Computed properties of MoPtNi2 (I-4m2)

This crystal was derived from MoRuNi2 (I-4m2) by replacing Ru by Pt.

How was it computed?
r2SCAN: meta-GGA DFT, gave the structure
HSE06: hybrid DFT, relaxed for itself

Computing times, on virtual CPUs of a shared AMD EPYC server
Method | k-points | One run
r2SCAN | 14×14×14 | 1.9 min on 1 CPU
r2SCAN+rVV10 | 14×14×14 | 45 s on 1 CPU
HSE06 | 11×11×11 | 50 s on 8 CPUs
One run is the wall time to compute the 4-atom cell from scratch, at fixed geometry with those k-points, plus any analysis of its bands, orbitals and charges, which differs between methods.

The properties listed below are for a state with no moment on Ni. The plasma energy is the unscreened one, from the bands' slopes on the Fermi surface, which was sampled on a fine grid of its own, and not on the k-mesh. It is not the plasmon's energy, which is shifted by transitions between bands. Among metals that have been measured, Drude fits to optical data mostly come within 10% of such values for simple and noble metals. They are up to about 40% lower for transition metals and their compounds, and lower still for strongly correlated ones. The mean over directions is a root mean square, and can be far from the value in any one direction: here the values in the basal plane and along c differ by a factor of up to 1.9. Spin-orbit coupling can matter with Pt: in tests on metals with 5d elements, it lowered the plasma energy by 5% typically and 17% at most. The resistivity is only the part that phonons cause in a perfect, ordered crystal, by the Boltzmann equation with harmonic phonons and no thermal expansion. In tests, half of 74 compounds measured 1.1 to 2 times r2SCAN's value, or 1.2 to 2.1 times PBEsol's, in part from their defects. A quarter measured more, carbides often several times as much, and a few about a third less than was computed. Spin-orbit coupling is left out, and can matter with Pt: in tests with Ta, W, Re, Ir and Pt, leaving it out put the resistivity 4 to 36% low. The mean over directions is the inverse of the mean conductivity, and is near a polycrystal's value. HSE06 tends to make a metal's bands too wide and its moments too large, so a GGA is often nearer to measurement.

Where are the atoms?
The crystal is tetragonal (I-4m2). Its primitive cell in extended XYZ format, in Å:
4
Lattice="-1.8219 1.8219 3.8639 1.8219 -1.8219 3.8639 1.8219 1.8219 -3.8639" pbc="T T T"
Ni 0 0 3.864
Ni 1.822 0 1.932
Mo 0 0 0
Pt 0 1.822 1.932

What is known of its stability?
At 0 K, r2SCAN finds no imaginary vibration in a supercell of 500 atoms.

What does the calculation predict?
Property | Method and value
Formation energy (eV/atom) | r2SCAN gives −0.167, HSE06 gives −0.098
Volume per atom (Å³) | r2SCAN gives 12.83, HSE06 gives 12.67
Resistivity from phonons at 300 K (mean over directions), in μΩ cm | r2SCAN gives 23.3
Drude plasma energy (mean over directions), in eV | r2SCAN gives 4.25

It has no band gap in r2SCAN, and the states at the Fermi level are mainly Mo d and Ni d. It has none in HSE06 either.